Trigonal LiYS2 from first principles

The starting structure is a calculated one from the Alexandria database (agm002219270).

The geometry is from HSE06 (VASP, 520 eV cutoff) under symmetry constraints. Values from r2SCAN (VASP), the machine-learned potential PET-OMAD-S and MS2 (VASP) follow a separate relaxation.

Computing times, on virtual CPUs of a shared Intel Xeon server
Method | k-points | One run
HSE06 (VASP) | 6×6×4 | 5 min on 8 CPUs
r2SCAN (VASP) | 9×9×5 | 74 s on 1 CPU
MS2 (VASP) | 9×9×5 | 2.8 min on 1 CPU
sX-LDA (VASP) | 5×5×3 | 2.2 min on 8 CPUs
HSE06+BSE (VASP) | 9×9×5 | 14 min on 16 CPUs
PET-OMAD-S | n/a | under 1 s on 1 CPU
One run is the wall time to compute the 4-atom cell from scratch, at fixed geometry with those k-points, plus any analysis of its bands, orbitals and charges, which differs between methods. Semilocal runs correct the energies, forces and stresses of HSE06 (VASP) and sX-LDA (VASP) for a coarse k-mesh, and a single run's time leaves them out. The time of a method with +BSE in its name includes its semilocal bands and screening, but not the run whose gap it borrows.

The formation energy's elemental references include the S8 molecule.

The crystal is trigonal (P-3m1). Its primitive cell in POSCAR format:
LiYS2
1.0
3.8396 0 0
-1.9198 3.3252 0
0 0 6.4503
Li S Y
1 2 1
Direct
0 0 0
0.3333 0.6667 0.2535
0.6667 0.3333 0.7465
0 0 0.5

Property | Method and value
Band gap (eV) | HSE06 gives 2.90, r2SCAN gives 2.36, MS2 gives 2.30
Formation energy (eV/atom) | HSE06 gives −1.994, r2SCAN gives −2.090, PET-OMAD-S gives −1.865, MS2 gives −1.961
Volume per atom (Å³) | HSE06 gives 20.59, r2SCAN gives 20.67, PET-OMAD-S gives 19.96, MS2 gives 20.46
Bulk modulus (GPa) | PET-OMAD-S gives 46
Harmonic-mean electron mass (m_e) | r2SCAN gives 0.612, MS2 gives 0.614
Harmonic-mean hole mass (m_e) | r2SCAN gives 0.58, MS2 gives 0.59
Shear modulus (GPa) | PET-OMAD-S gives 26
Debye temperature from elasticity (K) | PET-OMAD-S gives 342
Highest TO phonon at Γ (cm⁻¹) | PET-OMAD-S gives 377

In HSE06 the gap is indirect; the valence edge is mainly S p; the conduction edge is mainly Y d. Excitons were added by the Bethe-Salpeter equation (HSE06+BSE, in VASP), on r2SCAN bands moved rigidly to the gap of HSE06. In tests, such excitons' binding energies lay 10 to 90% above those of published calculations. The ions are held still. In a polar crystal their screening weakens the real binding, at times severalfold if it is well under 1 eV. The equation's k-mesh and limited bands can put its refractive index 5% off, or 10% near the absorption edge. HSE06's gap is often 1 to 3 eV too narrow in a wide-gap crystal, and about 1 eV in a thin film, which puts the excitons too low by as much, and an index up to 15% too high. In HSE06+BSE, the lowest direct exciton's binding energy is 0.36 eV and the mean refractive index at 589 nm is 2.69. The binding energy counts from the smallest direct gap, and that exciton is dark or weak.

At 0 K, PBEsol in the program Quantum ESPRESSO finds no imaginary vibration at the zone centre.